Relaxed structures: ZrN

Hydrostatic pressure was applied to ZrN. The atoms and the lattice relaxed at each pressure.

ZrN (Fm-3m), at 4 GPa, relaxed in optB88-vdW (VASP):
{"group": "Fm-3m", "cell": {"a": 4.574}, "sites": [["N", "4a", 0, 0, 0], ["Zr", "4b", 0, 0, 0.5]]}

ZrN (Fm-3m), at 4 GPa, relaxed in r2SCAN (our DFT code):
{"group": "Fm-3m", "cell": {"a": 4.564}, "sites": [["N", "4a", 0, 0, 0], ["Zr", "4b", 0, 0, 0.5]]}

ZrN (Fm-3m), at 8 GPa, relaxed in r2SCAN (our DFT code):
{"group": "Fm-3m", "cell": {"a": 4.543}, "sites": [["N", "4a", 0, 0, 0], ["Zr", "4b", 0, 0, 0.5]]}

ZrN (Fm-3m), at 16 GPa, relaxed in PBEsol (our DFT code):
{"group": "Fm-3m", "cell": {"a": 4.473}, "sites": [["N", "4a", 0, 0, 0], ["Zr", "4b", 0, 0, 0.5]]}

ZrN (Fm-3m), at 16 GPa, relaxed in optB88-vdW (VASP):
{"group": "Fm-3m", "cell": {"a": 4.512}, "sites": [["N", "4a", 0, 0, 0], ["Zr", "4b", 0, 0, 0.5]]}

ZrN (Fm-3m), at 16 GPa, relaxed in r2SCAN (our DFT code):
{"group": "Fm-3m", "cell": {"a": 4.504}, "sites": [["N", "4a", 0, 0, 0], ["Zr", "4b", 0, 0, 0.5]]}

ZrN (Fm-3m), at 16 GPa, relaxed in PBE (CP2K):
{"group": "Fm-3m", "cell": {"a": 4.523}, "sites": [["N", "4a", 0, 0, 0], ["Zr", "4b", 0, 0, 0.5]]}
